ReSSe (P-3m1)

This crystal was modelled from MoSSe (P-3m1; itself made from MoS2 by substitution) by replacing Mo by Re.

How was it computed?
Structure relaxed by PBE+D3(BJ) in the program GPAW.

Computing times, on virtual CPUs of a shared server
Method | k-points | One run
PBE+D3(BJ) (GPAW) | 14×14×3 | 2.8 min on 2 CPUs
r2SCAN+rVV10 (VASP) | 14×14×3 | not given
One run is the wall time to compute the 6-atom cell from scratch, at fixed geometry with those k-points, plus any analysis of its bands, orbitals and charges, which differs between methods.

A machine-learned potential finds that this structure, once disturbed, distorts and gains at least 59 meV per atom. The density of states is a broadened average over interpolated bands, and can be 20% or more from the value at the Fermi level itself. The formation energy's elemental references include the S8 molecule.

Where are the atoms?
data_ReSSe
_symmetry_space_group_name_H-M 'P-3m1'
_symmetry_Int_Tables_number 164
_cell_length_a 3.142
_cell_length_b 3.142
_cell_length_c 12.541
_cell_angle_alpha 90
_cell_angle_beta 90
_cell_angle_gamma 120
loop_
_atom_site_label
_atom_site_fract_x
_atom_site_fract_y
_atom_site_fract_z
S1 0.3333 0.6667 0.3839
Se1 0.3333 0.6667 0.1171
Re1 0.6667 0.3333 0.2637

What does the calculation predict?
Property | PBE+D3(BJ)
Formation energy (eV/atom) | −0.271
Volume per atom (Å³) | 17.87
Density of states at E_F (states/eV per atom) | 0.62

It has no band gap in PBE+D3(BJ), and the states at the Fermi level are mainly Re d.